Relaxed structures: RuPt2NiAl4

In RuPt2NiAl4, one Ni atom in 4 was replaced by Co, Ag or Au. All runs used one cell of 32 atoms, in which the atoms and the lattice relaxed.

RuPt2NiAl4 (I4/mmm), relaxed in SOGGA (VASP):
{"group": "I4/mmm", "cell": {"a": 5.733, "c": 6.479}, "sites": [["Al", "8f", 0.25, 0.25, 0.25], ["Ni", "2b", 0, 0, 0.5], ["Pt", "4c", 0, 0.5, 0], ["Ru", "2a", 0, 0, 0]]}

RuPt2NiAl4 (I4/mmm), relaxed in HSE06 (our DFT code):
{"group": "I4/mmm", "cell": {"a": 5.751, "c": 6.486}, "sites": [["Al", "8f", 0.25, 0.25, 0.25], ["Ni", "2b", 0, 0, 0.5], ["Pt", "4c", 0, 0.5, 0], ["Ru", "2a", 0, 0, 0]]}

RuPt2NiAl4 (I4/mmm), relaxed in HSEsol (our DFT code):
{"group": "I4/mmm", "cell": {"a": 5.716, "c": 6.447}, "sites": [["Al", "8f", 0.25, 0.25, 0.25], ["Ni", "2b", 0, 0, 0.5], ["Pt", "4c", 0, 0.5, 0], ["Ru", "2a", 0, 0, 0]]}

Co substituting for Ni in RuPt2NiAl4 (I4/mmm), 1 in 4, relaxed in r2SCAN (our DFT code):
{"group": "I4/mmm", "cell": {"a": 8.165, "c": 12.89}, "sites": [["Al", "16n", 0, 0.2488, 0.1256], ["Al", "16n", 0, 0.2497, 0.3764], ["Co", "2b", 0, 0, 0.5], ["Ni", "2a", 0, 0, 0], ["Ni", "4d", 0, 0.5, 0.25], ["Pt", "8f", 0.25, 0.25, 0.25], ["Pt", "8h", 0.2491, 0.2491, 0], ["Ru", "4c", 0, 0.5, 0], ["Ru", "4e", 0, 0, 0.2544]]}

Co substituting for Ni in RuPt2NiAl4 (I4/mmm), 1 in 4, relaxed in PBEsol (our DFT code):
{"group": "I4/mmm", "cell": {"a": 8.133, "c": 12.926}, "sites": [["Al", "16n", 0, 0.249, 0.1256], ["Al", "16n", 0, 0.2493, 0.3765], ["Co", "2b", 0, 0, 0.5], ["Ni", "2a", 0, 0, 0], ["Ni", "4d", 0, 0.5, 0.25], ["Pt", "8f", 0.25, 0.25, 0.25], ["Pt", "8h", 0.2488, 0.2488, 0], ["Ru", "4c", 0, 0.5, 0], ["Ru", "4e", 0, 0, 0.2536]]}

Co substituting for Ni in RuPt2NiAl4 (I4/mmm), 1 in 4, relaxed in SOGGA (VASP):
{"group": "I4/mmm", "cell": {"a": 8.12, "c": 12.883}, "sites": [["Al", "16n", 0, 0.2491, 0.1256], ["Al", "16n", 0, 0.2493, 0.3764], ["Co", "2b", 0, 0, 0.5], ["Ni", "2a", 0, 0, 0], ["Ni", "4d", 0, 0.5, 0.25], ["Pt", "8f", 0.25, 0.25, 0.25], ["Pt", "8h", 0.249, 0.249, 0], ["Ru", "4c", 0, 0.5, 0], ["Ru", "4e", 0, 0, 0.2534]]}

Co substituting for Ni in RuPt2NiAl4 (I4/mmm), 1 in 4, relaxed in HSE06 (our DFT code):
{"group": "I4/mmm", "cell": {"a": 8.146, "c": 12.886}, "sites": [["Al", "16n", 0, 0.248, 0.1258], ["Al", "16n", 0, 0.2508, 0.3765], ["Co", "2b", 0, 0, 0.5], ["Ni", "2a", 0, 0, 0], ["Ni", "4d", 0, 0.5, 0.25], ["Pt", "8f", 0.25, 0.25, 0.25], ["Pt", "8h", 0.2495, 0.2495, 0], ["Ru", "4c", 0, 0.5, 0], ["Ru", "4e", 0, 0, 0.2574]]}

Co substituting for Ni in RuPt2NiAl4 (I4/mmm), 1 in 4, relaxed in HSEsol (our DFT code):
{"group": "I4/mmm", "cell": {"a": 8.098, "c": 12.804}, "sites": [["Al", "16n", 0, 0.2481, 0.1258], ["Al", "16n", 0, 0.2507, 0.3764], ["Co", "2b", 0, 0, 0.5], ["Ni", "2a", 0, 0, 0], ["Ni", "4d", 0, 0.5, 0.25], ["Pt", "8f", 0.25, 0.25, 0.25], ["Pt", "8h", 0.2495, 0.2495, 0], ["Ru", "4c", 0, 0.5, 0], ["Ru", "4e", 0, 0, 0.2569]]}

Ag substituting for Ni in RuPt2NiAl4 (I4/mmm), 1 in 4, relaxed in r2SCAN (our DFT code):
{"group": "I4/mmm", "cell": {"a": 8.207, "c": 12.996}, "sites": [["Ag", "2b", 0, 0, 0.5], ["Al", "16n", 0, 0.2484, 0.1249], ["Al", "16n", 0, 0.2595, 0.3707], ["Ni", "2a", 0, 0, 0], ["Ni", "4d", 0, 0.5, 0.25], ["Pt", "8f", 0.25, 0.25, 0.25], ["Pt", "8h", 0.2475, 0.2475, 0], ["Ru", "4c", 0, 0.5, 0], ["Ru", "4e", 0, 0, 0.251]]}

Ag substituting for Ni in RuPt2NiAl4 (I4/mmm), 1 in 4, relaxed in PBEsol (our DFT code):
{"group": "I4/mmm", "cell": {"a": 8.175, "c": 13.019}, "sites": [["Ag", "2b", 0, 0, 0.5], ["Al", "16n", 0, 0.2483, 0.1249], ["Al", "16n", 0, 0.2593, 0.3709], ["Ni", "2a", 0, 0, 0], ["Ni", "4d", 0, 0.5, 0.25], ["Pt", "8f", 0.25, 0.25, 0.25], ["Pt", "8h", 0.2477, 0.2477, 0], ["Ru", "4c", 0, 0.5, 0], ["Ru", "4e", 0, 0, 0.2513]]}

Ag substituting for Ni in RuPt2NiAl4 (I4/mmm), 1 in 4, relaxed in SOGGA (VASP):
{"group": "I4/mmm", "cell": {"a": 8.159, "c": 12.985}, "sites": [["Ag", "2b", 0, 0, 0.5], ["Al", "16n", 0, 0.2484, 0.1249], ["Al", "16n", 0, 0.2589, 0.371], ["Ni", "2a", 0, 0, 0], ["Ni", "4d", 0, 0.5, 0.25], ["Pt", "8f", 0.25, 0.25, 0.25], ["Pt", "8h", 0.2479, 0.2479, 0], ["Ru", "4c", 0, 0.5, 0], ["Ru", "4e", 0, 0, 0.2512]]}

Ag substituting for Ni in RuPt2NiAl4 (I4/mmm), 1 in 4, relaxed in HSE06 (our DFT code):
{"group": "I4/mmm", "cell": {"a": 8.194, "c": 12.985}, "sites": [["Ag", "2b", 0, 0, 0.5], ["Al", "16n", 0, 0.2482, 0.1249], ["Al", "16n", 0, 0.2602, 0.3704], ["Ni", "2a", 0, 0, 0], ["Ni", "4d", 0, 0.5, 0.25], ["Pt", "8f", 0.25, 0.25, 0.25], ["Pt", "8h", 0.2476, 0.2476, 0], ["Ru", "4c", 0, 0.5, 0], ["Ru", "4e", 0, 0, 0.2514]]}

Ag substituting for Ni in RuPt2NiAl4 (I4/mmm), 1 in 4, relaxed in HSEsol (our DFT code):
{"group": "I4/mmm", "cell": {"a": 8.142, "c": 12.912}, "sites": [["Ag", "2b", 0, 0, 0.5], ["Al", "16n", 0, 0.2482, 0.1248], ["Al", "16n", 0, 0.26, 0.3705], ["Ni", "2a", 0, 0, 0], ["Ni", "4d", 0, 0.5, 0.25], ["Pt", "8f", 0.25, 0.25, 0.25], ["Pt", "8h", 0.2479, 0.2479, 0], ["Ru", "4c", 0, 0.5, 0], ["Ru", "4e", 0, 0, 0.2511]]}

Au substituting for Ni in RuPt2NiAl4 (I4/mmm), 1 in 4, relaxed in r2SCAN (our DFT code):
{"group": "I4/mmm", "cell": {"a": 8.201, "c": 13.022}, "sites": [["Al", "16n", 0, 0.2487, 0.1253], ["Al", "16n", 0, 0.2594, 0.3708], ["Au", "2b", 0, 0, 0.5], ["Ni", "2a", 0, 0, 0], ["Ni", "4d", 0, 0.5, 0.25], ["Pt", "8f", 0.25, 0.25, 0.25], ["Pt", "8h", 0.2465, 0.2465, 0], ["Ru", "4c", 0, 0.5, 0], ["Ru", "4e", 0, 0, 0.2504]]}

Au substituting for Ni in RuPt2NiAl4 (I4/mmm), 1 in 4, relaxed in PBEsol (our DFT code):
{"group": "I4/mmm", "cell": {"a": 8.172, "c": 13.04}, "sites": [["Al", "16n", 0, 0.2486, 0.1251], ["Al", "16n", 0, 0.2592, 0.3708], ["Au", "2b", 0, 0, 0.5], ["Ni", "2a", 0, 0, 0], ["Ni", "4d", 0, 0.5, 0.25], ["Pt", "8f", 0.25, 0.25, 0.25], ["Pt", "8h", 0.247, 0.247, 0], ["Ru", "4c", 0, 0.5, 0], ["Ru", "4e", 0, 0, 0.2503]]}

Au substituting for Ni in RuPt2NiAl4 (I4/mmm), 1 in 4, relaxed in SOGGA (VASP):
{"group": "I4/mmm", "cell": {"a": 8.152, "c": 13.014}, "sites": [["Al", "16n", 0, 0.2486, 0.1252], ["Al", "16n", 0, 0.259, 0.371], ["Au", "2b", 0, 0, 0.5], ["Ni", "2a", 0, 0, 0], ["Ni", "4d", 0, 0.5, 0.25], ["Pt", "8f", 0.25, 0.25, 0.25], ["Pt", "8h", 0.2472, 0.2472, 0], ["Ru", "4c", 0, 0.5, 0], ["Ru", "4e", 0, 0, 0.2509]]}

Au substituting for Ni in RuPt2NiAl4 (I4/mmm), 1 in 4, relaxed in HSE06 (our DFT code):
{"group": "I4/mmm", "cell": {"a": 8.19, "c": 12.997}, "sites": [["Al", "16n", 0, 0.2481, 0.1252], ["Al", "16n", 0, 0.2602, 0.3707], ["Au", "2b", 0, 0, 0.5], ["Ni", "2a", 0, 0, 0], ["Ni", "4d", 0, 0.5, 0.25], ["Pt", "8f", 0.25, 0.25, 0.25], ["Pt", "8h", 0.247, 0.247, 0], ["Ru", "4c", 0, 0.5, 0], ["Ru", "4e", 0, 0, 0.2516]]}

Au substituting for Ni in RuPt2NiAl4 (I4/mmm), 1 in 4, relaxed in HSEsol (our DFT code):
{"group": "I4/mmm", "cell": {"a": 8.14, "c": 12.919}, "sites": [["Al", "16n", 0, 0.248, 0.1252], ["Al", "16n", 0, 0.2603, 0.3707], ["Au", "2b", 0, 0, 0.5], ["Ni", "2a", 0, 0, 0], ["Ni", "4d", 0, 0.5, 0.25], ["Pt", "8f", 0.25, 0.25, 0.25], ["Pt", "8h", 0.2472, 0.2472, 0], ["Ru", "4c", 0, 0.5, 0], ["Ru", "4e", 0, 0, 0.2518]]}
